Magnetic moments of NbV6Ru6B8 (P6/m)

The starting structure is that of Nb7Ru6B8 (P6/m), with the Nb on one of its sites replaced by V.

VASP relaxed the atoms and the lattice in PBE, with PBE PAW potentials (B, V_pv, Nb_pv, Ru_pv), a 520 eV cutoff, Gaussian smearing of 0.1 eV and 3×3×9 k-points along the computed cell's own vectors. The spins are collinear and spin–orbit coupling is left out, so no moment has an orbital part. An atom's moment is the part within a sphere round it, so the atoms' moments needn't add up to the cell's.

Computing times, on virtual CPUs of a shared server
Method | k-points | Work | Runs | Total CPU time
PBE (VASP) | 3×3×9 | 1 cell of 21 atoms, relaxed | 4 | 93 min
A total includes any relaxation, mostly from another method's geometry, and further runs for band edges, spin states, other properties or references, whose cells and meshes can differ.

The PBE formation energy is against the pure elements, each relaxed by the same method, and has no fitted corrections. In a test on known compounds, such values lay typically 0.05 eV per atom from measured enthalpies, and over 0.18 in one case of ten. It doesn't show whether the crystal is stable against other compounds.

The crystal is hexagonal (P6/m). Its 21-atom cell in extended XYZ format, in Å:
21
Lattice="9.2435 0 0 -4.6217 8.0051 0 0 0 3.0028" pbc="T T T"
B 4.622 2.668 0
B 0 5.337 0
B 2.831 7.485 1.501
B 0.445 1.811 1.501
B -3.276 6.714 1.501
B 1.791 0.52 1.501
B 4.177 6.194 1.501
B 7.897 1.291 1.501
V 5.458 5.134 0
V 6.339 0.711 0
V 2.068 2.16 0
V -0.836 2.871 0
V -1.718 7.294 0
V 2.554 5.846 0
Nb 0 0 0
Ru 0.61 6.813 1.501
Ru 0.974 4.07 1.501
Ru -1.584 5.127 1.501
Ru 4.012 1.192 1.501
Ru 3.648 3.935 1.501
Ru 6.205 2.879 1.501

Spin moments in μB, in the same order of atoms:
PBE: 0.00 0.00 0.00 0.00 0.00 0.00 0.00 0.00 0.00 0.00 0.00 0.00 0.00 0.00 0.00 0.00 0.00 0.00 0.00 0.00 0.00

Property | Method and value
Net spin moment of the 21-atom cell | PBE gives 0.00 μB
Formation energy | PBE gives −0.591 eV/atom
Volume | PBE gives 10.58 Å³ per atom

In PBE the state given has no atom with a moment of 0.1 μB or more, and no gap or one of under 0.1 eV. Its spins started with sizes of 2.5 μB on V. The crystal was first relaxed from a start with parallel spins, and two other patterns of signs were then tried at that geometry. Both ended with much the same moments as the first. An order that wasn't tried may lie lower. The relaxation kept the symmetry of the atoms and their starting spins. Any distortions of under 0.02 Å were then averaged out.